Magnetic moments of MgCoVO4 (Pnma)

The starting structure is that of CaV2O4 (Pnma), with the V on one of its sites replaced by Co, and Ca replaced by Mg.

Method
VASP relaxed the atoms and the lattice in PBE+U, with PBE PAW potentials (O, Mg, V_pv, Co), a 520 eV cutoff, Gaussian smearing of 0.05 eV, U = 3.25 eV on V d, U = 3.32 eV on Co d and 3×8×2 k-points along the computed cell's own vectors. r2SCAN was run once at that geometry, with no U, from the same starting spins. The spins are collinear and spin–orbit coupling is left out, so no moment has an orbital part. An atom's moment is the part within a sphere round it, so the atoms' moments needn't add up to the cell's. In a test, such moments on V to Ni lay typically 0.2 to 0.4 μB from measured ordered moments. In a test, a search of spin orders like the one below ended with antiparallel spins for three in four known antiferromagnets, and with parallel ones for seven in eight ferromagnets.

Computing times, on virtual CPUs of a shared server
Method | k-points | Work | Runs | Total CPU time
PBE+U (VASP) | 3×8×2 | 1 cell of 28 atoms, relaxed | 20 | 34 h
r2SCAN (VASP) | 3×8×2 | 1 cell of 28 atoms, fixed geometry | 1 | 7.4 h
A total includes any relaxation, mostly from another method's geometry, and further runs for band edges, spin states, other properties or references, whose cells and meshes can differ.

A machine-learned potential finds that the relaxed structure, once disturbed, distorts and gains about 40 meV per atom or more. The PBE+U formation energy is against the pure elements, each relaxed by the same method but with no U on V or Co. It includes the fitted corrections of Wang et al. (2021) that the Materials Project uses: −0.687 eV for each O, −1.700 eV for each V and −1.638 eV for each Co. In a test on known compounds, such values lay typically 0.05 eV per atom from measured enthalpies, and over 0.18 in one case of ten. It doesn't show whether the crystal is stable against other compounds.

Structure
The crystal is orthorhombic (Pnma). Its 28-atom cell in POSCAR format:
MgCoVO4
1.0
9.4185 0 0
0 2.9381 0
0 0 10.2886
O Mg V Co
16 4 4 4
Direct
0.675 0.25 0.3192
0.325 0.75 0.6808
0.175 0.25 0.1808
0.825 0.75 0.8192
0.6263 0.25 0.0451
0.3737 0.75 0.9549
0.1263 0.25 0.4549
0.8737 0.75 0.5451
0.5694 0.25 0.7654
0.4306 0.75 0.2346
0.0694 0.25 0.7346
0.9306 0.75 0.2654
0.9085 0.25 0.0582
0.0915 0.75 0.9418
0.4085 0.25 0.4418
0.5915 0.75 0.5582
0.7575 0.25 0.64
0.2425 0.75 0.36
0.2575 0.25 0.86
0.7425 0.75 0.14
0.9501 0.25 0.8731
0.0499 0.75 0.1269
0.4501 0.25 0.6269
0.5499 0.75 0.3731
0.9092 0.25 0.4046
0.0908 0.75 0.5954
0.4092 0.25 0.0954
0.5908 0.75 0.9046

Spin moments in μB, in the same order of atoms:
PBE+U: 0.02 0.02 −0.02 −0.02 −0.12 −0.12 0.12 0.12 0.04 0.04 −0.04 −0.04 −0.01 −0.01 0.01 0.01 0.00 0.00 0.00 0.00 1.14 1.14 −1.14 −1.14 2.66 2.66 −2.66 −2.66
r2SCAN: 0.02 0.02 −0.02 −0.02 −0.16 −0.16 0.16 0.16 0.04 0.04 −0.04 −0.04 −0.01 −0.01 0.01 0.01 0.00 0.00 0.00 0.00 1.15 1.15 −1.15 −1.15 2.59 2.59 −2.59 −2.59

Results
Net spin moment of the 28-atom cell: PBE+U gives 0.00 μB, r2SCAN gives 0.00 μB
Formation energy: PBE+U gives −2.223 eV/atom
Volume: PBE+U gives 10.17 Å³ per atom

In PBE+U the state given has antiparallel spins that cancel, and a gap at the computed k-points. Its spins started with sizes of 3 μB on V and 4 μB on Co. The crystal was first relaxed from a start with parallel spins, and two other patterns of signs were then tried at that geometry. The lower lay 8 meV per atom of Co or V below the first state, so it was relaxed in its turn and is the one given. The first had parallel spins, with a net moment of 16.00 μB for this cell. So small a difference leaves the true order open. The same was done from low starting moments on Co, which ended 24 meV per atom higher, with no moment on Co. The relaxation kept the symmetry of the atoms and their starting spins. Any distortions of under 0.02 Å were then averaged out.